Fe3SiO5 (Pmn21)

The starting structure is that of Cd3SiO5 (P4/nmm), with Cd replaced by Fe.

VASP relaxed the atoms and the lattice in PBE+U, with PBE PAW potentials (O, Si, Fe_pv), a 520 eV cutoff, Gaussian smearing of 0.05 eV, U = 5.3 eV on Fe d and 4×4×5 k-points along the computed cell's own vectors. r2SCAN was run once at that geometry, with no U, from the same starting spins. The spins are collinear and spin–orbit coupling is left out, so no moment has an orbital part. An atom's moment is the part within a sphere round it, so the atoms' moments needn't add up to the cell's. In a test, such moments on V to Ni lay typically 0.2 to 0.4 μB from measured ordered moments. In a test, a search of spin orders like the one below ended with antiparallel spins for three in four known antiferromagnets, and with parallel ones for seven in eight ferromagnets.

Computing times, on virtual CPUs of a shared server
Method | k-points | Work | Runs | Total CPU time
PBE+U (VASP) | 4×4×5 | 1 cell of 18 atoms, relaxed | 14 | 17 h
r2SCAN (VASP) | 4×4×5 | 1 cell of 18 atoms, fixed geometry | 1 | 64 min
A total includes any relaxation, mostly from another method's geometry, and further runs for band edges, spin states, other properties or references, whose cells and meshes can differ.

The PBE+U formation energy is against the pure elements, each relaxed by the same method but with no U on Fe. It includes the fitted corrections of Wang et al. (2021) that the Materials Project uses: −0.687 eV for each O and −2.256 eV for each Fe. In a test on known compounds, such values lay typically 0.05 eV per atom from measured enthalpies, and over 0.18 in one case of ten. It doesn't show whether the crystal is stable against other compounds.

Net spin moment of the 18-atom cell: PBE+U gives 0.00 μB, r2SCAN gives 0.01 μB
Formation energy: PBE+U gives −2.093 eV/atom
Volume: PBE+U gives 11.46 Å³ per atom

In PBE+U the state given has antiparallel spins that cancel, and a gap at the computed k-points. Its spins started with sizes of 5 μB on Fe. The crystal was first relaxed from a start with parallel spins, and two other patterns of signs were then tried at that geometry. The lower lay 9 meV per atom of Fe below the first state, so it was relaxed in its turn and is the one given. The first had parallel spins, with a net moment of 24.00 μB for this cell. So small a difference leaves the true order open. The relaxation kept the symmetry of the atoms and their starting spins. Any distortions of under 0.02 Å were then averaged out. The crystal started in the space group P4/nmm and ended in Pmn21. That change may belong to this one state at 0 K, and need not be seen in a sample.

The crystal is orthorhombic (Pmn21). Its 18-atom cell in JSON:
{"lattice_angstrom": [[6.6379, 0.0, 0.0], [0.0, 6.6995, 0.0], [0.0, 0.0, 4.639]], "species": ["O", "O", "O", "O", "O", "O", "O", "O", "O", "O", "Si", "Si", "Fe", "Fe", "Fe", "Fe", "Fe", "Fe"], "fractional": [[0.9736, 0.5, 0.3619], [0.4736, 0.0, 0.6381], [0.3018, 0.5, 0.7913], [0.6945, 0.5, 0.7892], [0.0016, 0.1946, 0.7762], [0.0016, 0.8054, 0.7762], [0.5016, 0.3054, 0.2238], [0.1945, 0.0, 0.2108], [0.5016, 0.6946, 0.2238], [0.8018, 0.0, 0.2087], [0.9995, 0.0, 0.9954], [0.4995, 0.5, 0.0046], [0.9991, 0.5, 0.9456], [0.4991, 0.0, 0.0544], [0.2641, 0.2373, 0.5169], [0.2641, 0.7627, 0.5169], [0.7641, 0.2627, 0.4831], [0.7641, 0.7373, 0.4831]]}

Spin moments in μB, in the same order of atoms:
PBE+U: 0.03 −0.03 0.04 −0.01 0.02 0.02 −0.02 0.01 −0.02 −0.04 0.00 0.00 3.72 −3.72 3.74 3.74 −3.74 −3.74
r2SCAN: 0.06 −0.06 0.08 −0.01 0.03 0.03 −0.03 0.01 −0.03 −0.08 0.00 0.00 3.60 −3.60 3.62 3.62 −3.62 −3.62